Crystal record: VWS4 (Cm)

This crystal was built from NbWS4 (Cm; itself made from WS2 by substitution) by replacing Nb by V.

GPAW relaxed the cell in PBE+D3(BJ), with GPAW's PBE PAW data sets, plane waves to 550 eV, Gaussian smearing of 0.1 eV, D3(BJ) dispersion.

Computing times, on virtual CPUs of a shared server
Method | k-points | One run
PBE+D3(BJ) (GPAW) | 11×6×11 | 6.6 min on 8 CPUs
r2SCAN+rVV10 (VASP) | 11×6×11 | not given
One run is the wall time to compute the 6-atom cell from scratch, at fixed geometry with those k-points, plus any analysis of its bands, orbitals and charges, which differs between methods.

The density of states is a broadened average over interpolated bands, and can be 20% or more from the value at the Fermi level itself. The formation energy's elemental references include the S8 molecule.

Monoclinic, Cm (No. 8), with a = 11.760 Å, b = 3.153 Å, c = 5.471 Å, β = 98.9°
S 2a (0.8679, 0, 0.283), 2a (0.1305, 0, 0.371), 2a (0.3685, 0, 0.796), 2a (0.6286, 0, 0.882)
V 2a (0.9991, 0, 0.996)
W 2a (0.4992, 0, 0.502)

Method | Formation energy (eV/atom) | Volume per atom (Å³) | Density of states at E_F (states/eV per atom)
PBE+D3(BJ) | −0.972 | 16.70 | 0.48

It has no band gap in PBE+D3(BJ), and the states at the Fermi level are mainly V d and W d.